Relaxed structures: CaMgB8

Biaxial strain was applied to CaMgB8 in the (001) plane. Positive strain is tensile. Indices refer to the conventional cell of the ordered crystal (Pmn21). The atoms and the rest of the lattice relaxed, so that the only stress is the imposed one.

CaMgB8 (Pmn21), -0.5% biaxial strain in the (001) plane, relaxed in PBE (VASP):
{"group": "Pmn2_1", "cell": {"a": 4.37, "b": 5.388, "c": 7.944}, "sites": [["B", "2a", 0, 0.3286, 0.8611], ["B", "2a", 0, 0.4988, 0.6664], ["B", "2a", 0, 0.8341, 0.6349], ["B", "2a", 0, 0.993, 0.8289], ["B", "4b", 0.192, 0.8803, 0.4318], ["B", "4b", 0.1922, 0.3644, 0.0705], ["Ca", "2a", 0, 0.8213, 0.1377], ["Mg", "2a", 0, 0.3277, 0.3664]]}

CaMgB8 (Pmn21), -1% biaxial strain in the (001) plane, relaxed in PBE (VASP):
{"group": "Pmn2_1", "cell": {"a": 4.348, "b": 5.36, "c": 7.963}, "sites": [["B", "2a", 0, 0.3296, 0.8614], ["B", "2a", 0, 0.4986, 0.6668], ["B", "2a", 0, 0.8349, 0.6344], ["B", "2a", 0, 0.9925, 0.8287], ["B", "4b", 0.192, 0.8805, 0.4317], ["B", "4b", 0.1922, 0.3648, 0.0704], ["Ca", "2a", 0, 0.8225, 0.1381], ["Mg", "2a", 0, 0.3289, 0.3663]]}

CaMgB8 (Pmn21), -1.5% biaxial strain in the (001) plane, relaxed in PBE (VASP):
{"group": "Pmn2_1", "cell": {"a": 4.326, "b": 5.333, "c": 7.987}, "sites": [["B", "2a", 0, 0.3306, 0.8618], ["B", "2a", 0, 0.4986, 0.6671], ["B", "2a", 0, 0.8359, 0.634], ["B", "2a", 0, 0.9922, 0.8284], ["B", "4b", 0.1921, 0.8806, 0.4315], ["B", "4b", 0.1922, 0.365, 0.0706], ["Ca", "2a", 0, 0.8241, 0.1386], ["Mg", "2a", 0, 0.331, 0.366]]}

CaMgB8 (Pmn21), -1.5% biaxial strain in the (001) plane, other dimensions held, relaxed in PBE (VASP):
{"group": "Pmn2_1", "cell": {"a": 4.326, "b": 5.333, "c": 7.924}, "sites": [["B", "2a", 0, 0.3295, 0.8614], ["B", "2a", 0, 0.4978, 0.6666], ["B", "2a", 0, 0.835, 0.6345], ["B", "2a", 0, 0.9915, 0.8288], ["B", "4b", 0.1921, 0.8813, 0.4318], ["B", "4b", 0.1923, 0.3652, 0.0703], ["Ca", "2a", 0, 0.8226, 0.1385], ["Mg", "2a", 0, 0.3297, 0.3659]]}
